Relaxed structures: Sr4CuAg3Zn2

Biaxial strain was applied to Sr4CuAg3Zn2 in the (001) plane. Positive strain is tensile. Indices refer to the conventional cell of the ordered crystal (Cm). The atoms and the rest of the lattice relaxed, so that the only stress is the imposed one.

Sr4CuAg3Zn2 (Cm), relaxed in r2SCAN:
{"group": "Cm", "cell": {"a": 7.644, "b": 9.652, "c": 7.623, "beta": 108.45}, "sites": [["Ag", "2a", 0.1346, 0.5, 0.3685], ["Ag", "2a", 0.3675, 0.5, 0.1265], ["Ag", "2a", 0.4002, 0, 0.6049], ["Cu", "2a", 0.0938, 0, 0.9052], ["Sr", "4b", 0.0179, 0.191, 0.5101], ["Sr", "4b", 0.4789, 0.1929, 0.9927], ["Zn", "2a", 0.2481, 0, 0.2405], ["Zn", "2a", 0.2622, 0.5, 0.7488]]}

Sr4CuAg3Zn2 (Cm), relaxed in HSE06:
{"group": "Cm", "cell": {"a": 7.751, "b": 9.754, "c": 7.716, "beta": 108.16}, "sites": [["Ag", "2a", 0.1053, 0.5, 0.3898], ["Ag", "2a", 0.1308, 0, 0.8738], ["Ag", "2a", 0.3675, 0, 0.6305], ["Cu", "2a", 0.4005, 0.5, 0.1013], ["Sr", "4b", 0.0169, 0.3054, 0.0059], ["Sr", "4b", 0.4856, 0.3073, 0.4916], ["Zn", "2a", 0.2392, 0, 0.251], ["Zn", "2a", 0.2517, 0.5, 0.7586]]}

Sr4CuAg3Zn2 (Cm), -1% biaxial strain in the (001) plane, relaxed in r2SCAN:
{"group": "Cm", "cell": {"a": 7.566, "b": 9.558, "c": 7.643, "beta": 108.11}, "sites": [["Ag", "2a", 0.1337, 0.5, 0.3681], ["Ag", "2a", 0.3679, 0.5, 0.127], ["Ag", "2a", 0.3979, 0, 0.6062], ["Cu", "2a", 0.0966, 0, 0.9045], ["Sr", "4b", 0.017, 0.1918, 0.5098], ["Sr", "4b", 0.4796, 0.1935, 0.9924], ["Zn", "2a", 0.2482, 0, 0.2406], ["Zn", "2a", 0.2624, 0.5, 0.7491]]}

Sr4CuAg3Zn2 (Cm), -1% biaxial strain in the (001) plane, relaxed in PBEsol:
{"group": "Cm", "cell": {"a": 7.412, "b": 9.46, "c": 7.472, "beta": 106.65}, "sites": [["Ag", "2a", 0.1301, 0.5, 0.3705], ["Ag", "2a", 0.3705, 0.5, 0.1259], ["Ag", "2a", 0.3868, 0, 0.6173], ["Cu", "2a", 0.1078, 0, 0.892], ["Sr", "4b", 0.0116, 0.1935, 0.5074], ["Sr", "4b", 0.4859, 0.1955, 0.9947], ["Zn", "2a", 0.2486, 0, 0.2404], ["Zn", "2a", 0.2613, 0.5, 0.7497]]}

Sr4CuAg3Zn2 (Cm), -1% biaxial strain in the (001) plane, relaxed in HSE06:
{"group": "Cm", "cell": {"a": 7.667, "b": 9.661, "c": 7.729, "beta": 107.77}, "sites": [["Ag", "2a", 0.1316, 0.5, 0.3693], ["Ag", "2a", 0.3693, 0.5, 0.1267], ["Ag", "2a", 0.3925, 0, 0.612], ["Cu", "2a", 0.1026, 0, 0.8973], ["Sr", "4b", 0.0136, 0.1934, 0.5079], ["Sr", "4b", 0.4838, 0.1953, 0.994], ["Zn", "2a", 0.2484, 0, 0.2415], ["Zn", "2a", 0.2609, 0.5, 0.7495]]}

Sr4CuAg3Zn2 (Cm), +1% biaxial strain in the (001) plane, relaxed in r2SCAN:
{"group": "Cm", "cell": {"a": 7.719, "b": 9.751, "c": 7.594, "beta": 108.7}, "sites": [["Ag", "2a", 0.1354, 0.5, 0.369], ["Ag", "2a", 0.3673, 0.5, 0.1262], ["Ag", "2a", 0.4021, 0, 0.6041], ["Cu", "2a", 0.0914, 0, 0.9052], ["Sr", "4b", 0.0184, 0.1902, 0.5105], ["Sr", "4b", 0.4786, 0.1924, 0.993], ["Zn", "2a", 0.248, 0, 0.2402], ["Zn", "2a", 0.2619, 0.5, 0.7486]]}

Sr4CuAg3Zn2 (Cm), +1% biaxial strain in the (001) plane, relaxed in PBEsol:
{"group": "Cm", "cell": {"a": 7.562, "b": 9.651, "c": 7.444, "beta": 107.62}, "sites": [["Ag", "2a", 0.1322, 0.5, 0.3697], ["Ag", "2a", 0.3696, 0.5, 0.1261], ["Ag", "2a", 0.3938, 0, 0.612], ["Cu", "2a", 0.1, 0, 0.8964], ["Sr", "4b", 0.0148, 0.1915, 0.5088], ["Sr", "4b", 0.4826, 0.1938, 0.9944], ["Zn", "2a", 0.2485, 0, 0.2405], ["Zn", "2a", 0.261, 0.5, 0.7489]]}

Sr4CuAg3Zn2 (Cm), +1% biaxial strain in the (001) plane, relaxed in HSE06:
{"group": "Cm", "cell": {"a": 7.822, "b": 9.856, "c": 7.677, "beta": 108.23}, "sites": [["Ag", "2a", 0.1028, 0.5, 0.3913], ["Ag", "2a", 0.1312, 0, 0.874], ["Ag", "2a", 0.3666, 0, 0.6301], ["Cu", "2a", 0.4036, 0.5, 0.1004], ["Sr", "4b", 0.0178, 0.306, 0.0059], ["Sr", "4b", 0.4845, 0.3081, 0.4913], ["Zn", "2a", 0.2395, 0, 0.2511], ["Zn", "2a", 0.2518, 0.5, 0.7588]]}

Sr4CuAg3Zn2 (Cm), +2% biaxial strain in the (001) plane, relaxed in r2SCAN:
{"group": "Cm", "cell": {"a": 7.796, "b": 9.847, "c": 7.556, "beta": 108.8}, "sites": [["Ag", "2a", 0.1365, 0.5, 0.3694], ["Ag", "2a", 0.3668, 0.5, 0.126], ["Ag", "2a", 0.4044, 0, 0.6033], ["Cu", "2a", 0.0885, 0, 0.9051], ["Sr", "4b", 0.0192, 0.1894, 0.5108], ["Sr", "4b", 0.478, 0.1919, 0.9931], ["Zn", "2a", 0.2478, 0, 0.2398], ["Zn", "2a", 0.2614, 0.5, 0.7485]]}

Sr4CuAg3Zn2 (Cm), +2% biaxial strain in the (001) plane, relaxed in PBEsol:
{"group": "Cm", "cell": {"a": 7.637, "b": 9.746, "c": 7.417, "beta": 107.86}, "sites": [["Ag", "2a", 0.1034, 0.5, 0.3895], ["Ag", "2a", 0.1306, 0, 0.8736], ["Ag", "2a", 0.367, 0, 0.6306], ["Cu", "2a", 0.4034, 0.5, 0.1027], ["Sr", "4b", 0.0183, 0.3068, 0.0057], ["Sr", "4b", 0.484, 0.3093, 0.4906], ["Zn", "2a", 0.2393, 0, 0.2512], ["Zn", "2a", 0.2516, 0.5, 0.7598]]}

Sr4CuAg3Zn2 (Cm), +2% biaxial strain in the (001) plane, relaxed in HSE06:
{"group": "Cm", "cell": {"a": 7.899, "b": 9.954, "c": 7.634, "beta": 108.23}, "sites": [["Ag", "2a", 0.1345, 0.5, 0.3702], ["Ag", "2a", 0.3683, 0.5, 0.126], ["Ag", "2a", 0.3995, 0, 0.6076], ["Cu", "2a", 0.0934, 0, 0.8999], ["Sr", "4b", 0.0166, 0.1912, 0.5091], ["Sr", "4b", 0.4815, 0.1935, 0.9942], ["Zn", "2a", 0.2482, 0, 0.2408], ["Zn", "2a", 0.2599, 0.5, 0.749]]}

Sr4CuAg3Zn2 (Cm), +2% biaxial strain in the (001) plane, other dimensions held, relaxed in r2SCAN:
{"group": "Cm", "cell": {"a": 7.796, "b": 9.847, "c": 7.636, "beta": 108.77}, "sites": [["Ag", "2a", 0.0953, 0.5, 0.3982], ["Ag", "2a", 0.133, 0, 0.874], ["Ag", "2a", 0.3637, 0, 0.6308], ["Cu", "2a", 0.4117, 0.5, 0.0926], ["Sr", "4b", 0.0221, 0.3083, 0.0072], ["Sr", "4b", 0.4809, 0.3105, 0.4893], ["Zn", "2a", 0.2383, 0, 0.2515], ["Zn", "2a", 0.2522, 0.5, 0.7599]]}

Sr4CuAg3Zn2 (Cm), +2% biaxial strain in the (001) plane, other dimensions held, relaxed in PBEsol:
{"group": "Cm", "cell": {"a": 7.637, "b": 9.746, "c": 7.477, "beta": 107.58}, "sites": [["Ag", "2a", 0.1026, 0.5, 0.3911], ["Ag", "2a", 0.1308, 0, 0.8739], ["Ag", "2a", 0.3666, 0, 0.6305], ["Cu", "2a", 0.4042, 0.5, 0.1004], ["Sr", "4b", 0.0189, 0.3071, 0.0061], ["Sr", "4b", 0.4836, 0.3095, 0.4906], ["Zn", "2a", 0.2391, 0, 0.2512], ["Zn", "2a", 0.2517, 0.5, 0.7595]]}

Sr4CuAg3Zn2 (Cm), +2% biaxial strain in the (001) plane, other dimensions held, relaxed in HSE06:
{"group": "Cm", "cell": {"a": 7.899, "b": 9.954, "c": 7.726, "beta": 108.41}, "sites": [["Ag", "2a", 0.1, 0.5, 0.3939], ["Ag", "2a", 0.1316, 0, 0.8742], ["Ag", "2a", 0.3657, 0, 0.63], ["Cu", "2a", 0.4069, 0.5, 0.0977], ["Sr", "4b", 0.0186, 0.3066, 0.0061], ["Sr", "4b", 0.4836, 0.3087, 0.491], ["Zn", "2a", 0.2396, 0, 0.2511], ["Zn", "2a", 0.2518, 0.5, 0.7589]]}
